Relaxed structures: In2Ge2O7

In In2Ge2O7, a fraction x of the In atoms was replaced by Y. Every composition used one cell of 11 atoms with 2 of these sites, and the atoms and the lattice relaxed.

In2Ge2O7 (C2/m), relaxed in MS1 (VASP):
{"group": "C2/m", "cell": {"a": 6.732, "b": 8.837, "c": 4.972, "beta": 102.48}, "sites": [["Ge", "4i", 0.2324, 0, 0.4091], ["In", "4g", 0, 0.307, 0], ["O", "2c", 0, 0, 0.5], ["O", "4i", 0.0932, 0.5, 0.273], ["O", "8j", 0.2397, 0.1645, 0.2122]]}

YInGe2O7 (C2), relaxed in r2SCAN (our DFT code):
{"group": "C2", "cell": {"a": 6.879, "b": 8.93, "c": 4.9, "beta": 101.36}, "sites": [["Ge", "4c", 0.2275, 0.0001, 0.413], ["In", "2a", 0, 0.6844, 0], ["O", "2b", 0, 0.0529, 0.5], ["O", "4c", 0.1039, 0.4908, 0.2719], ["O", "4c", 0.2218, 0.836, 0.2174], ["O", "4c", 0.243, 0.6575, 0.79], ["Y", "2a", 0, 0.294, 0]]}

YInGe2O7 (C2), relaxed in PBEsol (our DFT code):
{"group": "C2", "cell": {"a": 6.849, "b": 8.945, "c": 4.906, "beta": 101.25}, "sites": [["Ge", "4c", 0.2292, 0.9997, 0.4119], ["In", "2a", 0, 0.6844, 0], ["O", "2b", 0, 0.0538, 0.5], ["O", "4c", 0.1007, 0.4902, 0.2716], ["O", "4c", 0.2238, 0.835, 0.2155], ["O", "4c", 0.2437, 0.6589, 0.7905], ["Y", "2a", 0, 0.2944, 0]]}

YInGe2O7 (C2), relaxed in r2SCAN+D3(BJ) (our DFT code):
{"group": "C2", "cell": {"a": 6.87, "b": 8.89, "c": 4.886, "beta": 101.21}, "sites": [["Ge", "4c", 0.228, 0.0001, 0.4141], ["In", "2a", 0, 0.6847, 0], ["O", "2b", 0, 0.0539, 0.5], ["O", "4c", 0.1038, 0.4904, 0.2708], ["O", "4c", 0.222, 0.8356, 0.2179], ["O", "4c", 0.2418, 0.6583, 0.788], ["Y", "2a", 0, 0.2928, 0]]}

YInGe2O7 (C2), relaxed in MS1 (VASP):
{"group": "C2", "cell": {"a": 6.883, "b": 8.975, "c": 4.916, "beta": 101.37}, "sites": [["Ge", "4c", 0.2276, 0.0001, 0.4135], ["In", "2a", 0, 0.6844, 0], ["O", "2b", 0, 0.0507, 0.5], ["O", "4c", 0.1036, 0.4913, 0.2722], ["O", "4c", 0.2226, 0.8365, 0.2177], ["O", "4c", 0.2452, 0.657, 0.7902], ["Y", "2a", 0, 0.2951, 0]]}

Y2Ge2O7 (C2/m), relaxed in MS1 (VASP):
{"group": "C2/m", "cell": {"a": 7.011, "b": 9.125, "c": 4.964, "beta": 101.84}, "sites": [["Ge", "4i", 0.2295, 0, 0.414], ["O", "2c", 0, 0, 0.5], ["O", "4i", 0.1028, 0.5, 0.274], ["O", "8j", 0.2401, 0.1579, 0.2158], ["Y", "4g", 0, 0.3046, 0]]}
